In5Sb4Bi (R3m)

The starting structure is that of InSb (F-43m), with 1/5 of the Sb replaced by Bi in one ordered arrangement.

The geometry is from PBEsol (VASP, 450 eV cutoff) under symmetry constraints. Values from the machine-learned potential SevenNet-l3i5 follow a separate relaxation.

Computing times, on virtual CPUs of a shared server
Method | k-points | One run
PBEsol (VASP) | 6×6×6 | 4.2 min on 2 CPUs
SevenNet-l3i5 | n/a | under 1 s on 1 CPU
One run is the wall time to compute the 10-atom cell from scratch, at fixed geometry with those k-points, plus any analysis of its bands, orbitals and charges, which differs between methods.

The crystal is trigonal (R3m). Its primitive cell in JSON:
{"lattice_angstrom": [[-4.6437, 0.0, 0.0], [2.3218, -4.0216, 0.0], [2.3218, 1.3405, 18.909]], "species": ["In", "In", "In", "In", "In", "Sb", "Sb", "Sb", "Sb", "Bi"], "fractional": [[0.9975, 0.9988, 0.9963], [0.1988, 0.5994, 0.7982], [0.4001, 0.2, 0.6001], [0.6014, 0.8007, 0.402], [0.8026, 0.4013, 0.2039], [0.898, 0.949, 0.8469], [0.0991, 0.5496, 0.6487], [0.3004, 0.1502, 0.4506], [0.5016, 0.7508, 0.2525], [0.7004, 0.3502, 0.0506]]}

Formation energy (eV/atom): PBEsol gives −0.041, SevenNet-l3i5 gives −0.084
Volume per atom (Å³): PBEsol gives 35.31, SevenNet-l3i5 gives 37.41
Bulk modulus (GPa): SevenNet-l3i5 gives 39
Highest TO phonon at Γ (cm⁻¹): PBEsol gives 176, SevenNet-l3i5 gives 152

It has no band gap in PBEsol.

At 0 K, PBEsol finds no imaginary vibration at the zone centre.